CaCu2As2 (P4/nmm)

The starting structure is a calculated one from the Alexandria database (agm002203452).

How was it computed?
We optimised the atoms and lattice with plane-wave r2SCAN in our DFT code, keeping the symmetry. For comparison we relaxed it with PBEsol (our DFT code) and the machine-learned potential SevenNet-0.

Computing times, on virtual CPUs of a shared AMD EPYC server
Method | k-points | One run
r2SCAN (our DFT code) | 8×8×4 | 83 s on 1 CPU
r2SCAN (VASP) | 8×8×4 | not given
PBEsol (our DFT code) | 8×8×4 | 56 s on 1 CPU
r2SCAN+SOC (our DFT code) | 8×8×4 | 1.8 min on 2 CPUs
r2SCAN-L (VASP) | 8×8×4 | not given
HSE06 (our DFT code) | 8×8×4 | 2.5 min on 8 CPUs
HSEsol (our DFT code) | 8×8×4 | 2 min on 8 CPUs
SevenNet-0 | n/a | under 1 s on 1 CPU
One run is the wall time to compute the 10-atom cell from scratch, at fixed geometry with those k-points, plus any analysis of its bands, orbitals and charges, which differs between methods.

The density of states is a broadened average over interpolated bands, and can be 20% or more from the value at the Fermi level itself.

Where are the atoms?
{"space_group": "P4/nmm (No. 129, origin choice 1)", "abc_angstrom": [4.153, 4.153, 10.201], "angles": [90, 90, 90], "sites": [["Ca", "2c", 0.5, 0, 0.2412], ["Cu", "2a", 0, 0, 0], ["Cu", "2c", 0, 0.5, 0.367], ["As", "2b", 0, 0, 0.5], ["As", "2c", 0, 0.5, 0.1352]]}

What does the calculation predict?
Property | r2SCAN | PBEsol | SevenNet-0
Formation energy (eV/atom) | −0.580 | −0.529 | −0.499
Volume per atom (Å³) | 17.60 | 17.19 | 17.96
Bulk modulus (GPa) | n/a | 91 | 83
Density of states at E_F (states/eV per atom) | 0.28 | 0.27 | n/a
Shear modulus (GPa) | n/a | 35 | 13
Debye temperature from elasticity (K) | n/a | 309 | 191
Highest phonon at Γ (cm⁻¹) | n/a | 254 | 232

It has no band gap in r2SCAN, and the states at the Fermi level are mainly As p and Cu d. It has none in HSE06 or HSEsol either.

What is known of its stability?
At 0 K, PBEsol finds no imaginary vibration at the zone centre.